Relaxed structures: Pd2Te2SeS

In Pd2Te2SeS, every Pd atom was replaced by Mo, Sn or Pt. Each began in the structure of Pd2Te2SeS, and the atoms and the lattice relaxed within its symmetry.

Pt2Te2SeS (Pm), relaxed in PBE (VASP):
{"group": "Pm", "cell": {"a": 5.169, "b": 3.904, "c": 6.763, "beta": 90.17}, "sites": [["Pt", "1a", 0.0152, 0, 0.6717], ["Pt", "1b", 0.0103, 0.5, 0.1615], ["S", "1b", 0.2328, 0.5, 0.8366], ["Se", "1a", 0.2611, 0, 0.3311], ["Te", "1a", 0.7307, 0, 0.0002], ["Te", "1b", 0.7499, 0.5, 0.4989]]}

Pt2Te2SeS (Pm), relaxed in r2SCAN (VASP):
{"group": "Pm", "cell": {"a": 5.299, "b": 3.865, "c": 6.691, "beta": 90.19}, "sites": [["Pt", "1a", 0.0142, 0, 0.6711], ["Pt", "1b", 0.0091, 0.5, 0.1622], ["S", "1b", 0.2294, 0.5, 0.8365], ["Se", "1a", 0.255, 0, 0.3313], ["Te", "1a", 0.7379, 0, 0.9993], ["Te", "1b", 0.7544, 0.5, 0.4995]]}
